Relaxed structures: NbAu2

One point defect at a time was put into NbAu2: Au-on-Nb antisite; Au vacancy; Nb-on-Au antisite. The perfect cell has 27 atoms. Its lattice was held, and the atoms relaxed.

NbAu2 (I4/mmm), relaxed in PBEsol+SOC (our DFT code):
{"group": "I4/mmm", "cell": {"a": 2.881, "c": 12.2}, "sites": [["Au", "4e", 0, 0, 0.3373], ["Nb", "2a", 0, 0, 0]]}

A neutral Au-on-Nb antisite in NbAu2 (I4/mmm), 27-atom cell, relaxed in r2SCAN (our DFT code):
{"group": "I4/mmm", "cell": {"a": 8.733, "c": 12.353}, "sites": [["Au", "2a", 0, 0, 0], ["Au", "4e", 0, 0, 0.3358], ["Au", "16m", 0.1672, 0.1672, 0.1632], ["Au", "16n", 0, 0.3328, 0.3381], ["Nb", "8h", 0.1656, 0.1656, 0.5], ["Nb", "8i", 0, 0.3368, 0]]}

A neutral Au-on-Nb antisite in NbAu2 (I4/mmm), 27-atom cell, relaxed in PBEsol (VASP):
{"group": "I4/mmm", "cell": {"a": 8.651, "c": 12.227}, "sites": [["Au", "2a", 0, 0, 0], ["Au", "4e", 0, 0, 0.337], ["Au", "16m", 0.1669, 0.1669, 0.1646], ["Au", "16n", 0, 0.3335, 0.3386], ["Nb", "8h", 0.1665, 0.1665, 0.5], ["Nb", "8i", 0, 0.3344, 0]]}

A neutral Au-on-Nb antisite in NbAu2 (I4/mmm), 27-atom cell, relaxed in PBEsol+SOC (our DFT code):
{"group": "I4/mmm", "cell": {"a": 8.644, "c": 12.2}, "sites": [["Au", "2a", 0, 0, 0], ["Au", "4e", 0, 0, 0.3372], ["Au", "16m", 0.1668, 0.1668, 0.165], ["Au", "16n", 0, 0.3337, 0.3387], ["Nb", "8h", 0.1667, 0.1667, 0.5], ["Nb", "8i", 0, 0.3336, 0]]}

A neutral Au vacancy in NbAu2 (I4/mmm), 27-atom cell, relaxed in r2SCAN (our DFT code):
{"group": "I4mm", "cell": {"a": 8.733, "c": 12.353}, "sites": [["Au", "2a", 0, 0, 0.3374], ["Au", "8c", 0.166, 0.166, 0.8364], ["Au", "8c", 0.1671, 0.1671, 0.1628], ["Au", "8d", 0, 0.3219, 0.6626], ["Au", "8d", 0, 0.3346, 0.3373], ["Nb", "2a", 0, 0, 0.9991], ["Nb", "8c", 0.1674, 0.1674, 0.4997], ["Nb", "8d", 0, 0.3345, 0.0015]]}

A neutral Au vacancy in NbAu2 (I4/mmm), 27-atom cell, relaxed in PBEsol (VASP):
{"group": "I4mm", "cell": {"a": 8.651, "c": 12.227}, "sites": [["Au", "2a", 0, 0, 0.6629], ["Au", "8c", 0.1661, 0.1661, 0.1637], ["Au", "8c", 0.1672, 0.1672, 0.8374], ["Au", "8d", 0, 0.3238, 0.337], ["Au", "8d", 0, 0.3344, 0.663], ["Nb", "2a", 0, 0, 0.0007], ["Nb", "8c", 0.1668, 0.1668, 0.5], ["Nb", "8d", 0, 0.3348, 0.9988]]}

A neutral Au vacancy in NbAu2 (I4/mmm), 27-atom cell, relaxed in PBEsol+SOC (our DFT code):
{"group": "I4mm", "cell": {"a": 8.644, "c": 12.2}, "sites": [["Au", "2a", 0, 0, 0.6626], ["Au", "8c", 0.166, 0.166, 0.1641], ["Au", "8c", 0.1671, 0.1671, 0.837], ["Au", "8d", 0, 0.3243, 0.337], ["Au", "8d", 0, 0.3345, 0.663], ["Nb", "2a", 0, 0, 0.0008], ["Nb", "8c", 0.1671, 0.1671, 0.4999], ["Nb", "8d", 0, 0.3346, 0.9988]]}

A neutral Nb-on-Au antisite in NbAu2 (I4/mmm), 27-atom cell, relaxed in r2SCAN (our DFT code):
{"group": "I4mm", "cell": {"a": 8.733, "c": 12.353}, "sites": [["Au", "2a", 0, 0, 0.3325], ["Au", "8c", 0.1664, 0.1664, 0.837], ["Au", "8c", 0.1678, 0.1678, 0.1604], ["Au", "8d", 0, 0.3329, 0.6637], ["Au", "8d", 0, 0.3336, 0.3374], ["Nb", "2a", 0, 0, 0.0018], ["Nb", "2a", 0, 0, 0.6729], ["Nb", "8c", 0.1625, 0.1625, 0.4997], ["Nb", "8d", 0, 0.3338, 0.0001]]}

A neutral Nb-on-Au antisite in NbAu2 (I4/mmm), 27-atom cell, relaxed in PBEsol (VASP):
{"group": "I4mm", "cell": {"a": 8.651, "c": 12.227}, "sites": [["Au", "2a", 0, 0, 0.6672], ["Au", "8c", 0.1665, 0.1665, 0.163], ["Au", "8c", 0.1679, 0.1679, 0.8392], ["Au", "8d", 0, 0.3329, 0.3364], ["Au", "8d", 0, 0.3336, 0.663], ["Nb", "2a", 0, 0, 0.3267], ["Nb", "2a", 0, 0, 0.9978], ["Nb", "8c", 0.1631, 0.1631, 0.5005], ["Nb", "8d", 0, 0.3339, 0.9999]]}

A neutral Nb-on-Au antisite in NbAu2 (I4/mmm), 27-atom cell, relaxed in PBEsol+SOC (our DFT code):
{"group": "I4mm", "cell": {"a": 8.644, "c": 12.2}, "sites": [["Au", "2a", 0, 0, 0.6673], ["Au", "8c", 0.1665, 0.1665, 0.163], ["Au", "8c", 0.1679, 0.1679, 0.8391], ["Au", "8d", 0, 0.3328, 0.3364], ["Au", "8d", 0, 0.3336, 0.6632], ["Nb", "2a", 0, 0, 0.3263], ["Nb", "2a", 0, 0, 0.9977], ["Nb", "8c", 0.1634, 0.1634, 0.5007], ["Nb", "8d", 0, 0.3338, 0.9999]]}
